Relaxed structures: CdZn5O6

One point defect at a time was put into CdZn5O6: O vacancy (site 3 of 3); Cd-on-Zn antisite (site 1 of 2); Cd-on-Zn antisite (site 2 of 2). The perfect cell has 36 atoms. Its lattice was held, and the atoms relaxed.

CdZn5O6 (P31m), relaxed in r2SCAN (VASP):
{"group": "P31m", "cell": {"a": 5.726, "c": 5.304}, "sites": [["Cd", "1a", 0, 0, 0.497], ["O", "1a", 0, 0, 0.9192], ["O", "2b", "1/3", "2/3", 0.8756], ["O", "3c", 0, 0.3636, 0.3711], ["Zn", "2b", "1/3", "2/3", 0.5012], ["Zn", "3c", 0, 0.3418, 0.9996]]}

CdZn5O6 (P31m), relaxed in PBEsol (VASP):
{"group": "P31m", "cell": {"a": 5.713, "c": 5.305}, "sites": [["Cd", "1a", 0, 0, 0.5022], ["O", "1a", 0, 0, 0.0825], ["O", "2b", "1/3", "2/3", 0.1245], ["O", "3c", 0, 0.6372, 0.6292], ["Zn", "2b", "1/3", "2/3", 0.498], ["Zn", "3c", 0, 0.6586, 0.0003]]}

A neutral O vacancy (site 3 of 3) in CdZn5O6 (P31m), 36-atom cell, relaxed in r2SCAN (VASP):
{"group": "R3m", "cell": {"a": 9.918, "c": 15.912}, "sites": [["Cd", "3a", 0, 0, 0.1983], ["Cd", "3a", 0, 0, 0.5001], ["Cd", "3a", 0, 0, 0.8298], ["O", "3a", 0, 0, 0.6396], ["O", "3a", 0, 0, 0.9688], ["O", "9b", 0.2114, 0.4227, 0.4559], ["O", "9b", 0.2137, 0.4274, 0.1195], ["O", "9b", 0.218, 0.4361, 0.7935], ["O", "18c", 0.0019, 0.3341, 0.6244], ["Zn", "9b", 0.2188, 0.4377, 0.3322], ["Zn", "9b", 0.2197, 0.4394, 0.9961], ["Zn", "9b", 0.2222, 0.4443, 0.6697], ["Zn", "18c", 0.0002, 0.3319, 0.1654]]}

A neutral O vacancy (site 3 of 3) in CdZn5O6 (P31m), 36-atom cell, relaxed in PBEsol (VASP):
{"group": "R3m", "cell": {"a": 9.896, "c": 15.916}, "sites": [["Cd", "3a", 0, 0, 0.1986], ["Cd", "3a", 0, 0, 0.5003], ["Cd", "3a", 0, 0, 0.8303], ["O", "3a", 0, 0, 0.639], ["O", "3a", 0, 0, 0.9686], ["O", "9b", 0.2117, 0.4233, 0.456], ["O", "9b", 0.214, 0.428, 0.1194], ["O", "9b", 0.2187, 0.4373, 0.7934], ["O", "18c", 0.0017, 0.334, 0.6243], ["Zn", "9b", 0.219, 0.4379, 0.3325], ["Zn", "9b", 0.2199, 0.4398, 0.9962], ["Zn", "9b", 0.2221, 0.4442, 0.6696], ["Zn", "18c", 0.0002, 0.3316, 0.1654]]}

A neutral Cd-on-Zn antisite (site 1 of 2) in CdZn5O6 (P31m), 36-atom cell, relaxed in r2SCAN (VASP):
{"group": "R3", "cell": {"a": 9.918, "c": 15.912}, "sites": [["Cd", "3a", 0, 0, 0.5033], ["Cd", "9b", 0.0009, 0.6687, 0.8325], ["O", "3a", 0, 0, 0.2913], ["O", "3a", 0, 0, 0.6392], ["O", "3a", 0, 0, 0.9584], ["O", "9b", 0.0002, 0.3324, 0.6247], ["O", "9b", 0.0002, 0.6691, 0.6388], ["O", "9b", 0.2028, 0.4363, 0.1183], ["O", "9b", 0.2101, 0.4534, 0.4598], ["O", "9b", 0.2112, 0.093, 0.1227], ["Zn", "3a", 0, 0, 0.1661], ["Zn", "3a", 0, 0, 0.8336], ["Zn", "9b", 0.0053, 0.3359, 0.8343], ["Zn", "9b", 0.2165, 0.4435, 0.3366], ["Zn", "9b", 0.2193, 0.1055, 0.9992], ["Zn", "9b", 0.2197, 0.4451, 0.9964]]}

A neutral Cd-on-Zn antisite (site 1 of 2) in CdZn5O6 (P31m), 36-atom cell, relaxed in PBEsol (VASP):
{"group": "R3", "cell": {"a": 9.896, "c": 15.916}, "sites": [["Cd", "3a", 0, 0, 0.8367], ["Cd", "9b", 0.0005, 0.6683, 0.1664], ["O", "3a", 0, 0, 0.292], ["O", "3a", 0, 0, 0.6246], ["O", "3a", 0, 0, 0.9721], ["O", "9b", 0.0001, 0.6687, 0.9719], ["O", "9b", 0.0004, 0.3323, 0.9579], ["O", "9b", 0.203, 0.4364, 0.4516], ["O", "9b", 0.2109, 0.4534, 0.7929], ["O", "9b", 0.2116, 0.0937, 0.4561], ["Zn", "3a", 0, 0, 0.1674], ["Zn", "3a", 0, 0, 0.4996], ["Zn", "9b", 0.005, 0.3354, 0.1675], ["Zn", "9b", 0.2168, 0.4434, 0.6698], ["Zn", "9b", 0.2193, 0.4451, 0.3298], ["Zn", "9b", 0.2195, 0.1058, 0.3328]]}

A neutral Cd-on-Zn antisite (site 2 of 2) in CdZn5O6 (P31m), 36-atom cell, relaxed in r2SCAN (VASP):
36
Lattice="-2.8631 -4.959 5.304 5.7261 0 5.304 -2.8631 4.959 5.304" pbc="T T T"
O 2.062 0 2.155
Cd -0.048 0 2.675
O 0.01 0 4.895
Zn -0.975 -1.662 5.297
Zn 1.96 0 5.303
Zn -0.975 1.662 5.297
O 1.807 -3.145 7.276
O -1.021 -1.804 7.255
O 4.671 -1.797 7.256
O -3.632 0 7.289
O 2.075 0 7.282
O -1.021 1.804 7.255
O 4.671 1.797 7.256
O 1.807 3.145 7.276
Zn -2.845 -1.681 7.914
Zn -2.845 1.681 7.914
Zn 0.004 -3.282 8.01
Zn 2.858 -1.651 7.963
Cd -0.002 0 7.952
Zn 2.858 1.651 7.963
Zn 0.004 3.282 8.01
O -2.773 -1.809 9.873
O -2.773 1.809 9.873
O 0 -3.305 9.975
O 2.865 -1.647 9.951
O 2.865 1.647 9.951
O 0 3.305 9.975
O 0 0 10.2
Zn 1.865 -3.249 10.597
Zn -0.954 -1.714 10.618
Cd -3.76 0 10.587
Zn 1.961 0 10.612
Zn -0.954 1.714 10.618
Zn 1.865 3.249 10.597
Cd -0.015 0 13.186
O -0.162 0 15.402

A neutral Cd-on-Zn antisite (site 2 of 2) in CdZn5O6 (P31m), 36-atom cell, relaxed in PBEsol (VASP):
36
Lattice="-2.8566 -4.9478 5.3053 5.7133 0 5.3053 -2.8566 4.9478 5.3053" pbc="T T T"
O -1.051 -1.79 1.956
O -1.051 1.79 1.956
O 2.054 0 2.15
Cd -0.047 0 2.678
O 0.012 0 4.887
Zn -0.97 -1.659 5.296
Zn 1.956 0 5.304
Zn -0.97 1.659 5.296
O 1.808 -3.143 7.275
O -1.016 -1.795 7.254
O -3.633 0 7.285
O 2.067 0 7.281
O -1.016 1.795 7.254
O 1.808 3.143 7.275
Zn -2.838 -1.672 7.919
Zn -2.838 1.672 7.919
Zn 0.006 -3.275 8.01
Zn 2.85 -1.647 7.972
Cd -0.002 0 7.956
Zn 2.85 1.647 7.972
Zn 0.006 3.275 8.01
O -2.769 -1.798 9.876
O -2.769 1.798 9.876
O 0 -3.297 9.974
O 2.858 -1.645 9.955
O 2.858 1.645 9.955
O 0 3.297 9.974
O 0 0 10.189
Zn 1.86 -3.241 10.606
Zn -0.952 -1.705 10.62
Cd -3.757 0 10.593
Zn 1.953 0 10.614
Zn -0.952 1.705 10.62
Zn 1.86 3.241 10.606
Cd -0.014 0 13.201
O -0.163 0 15.405
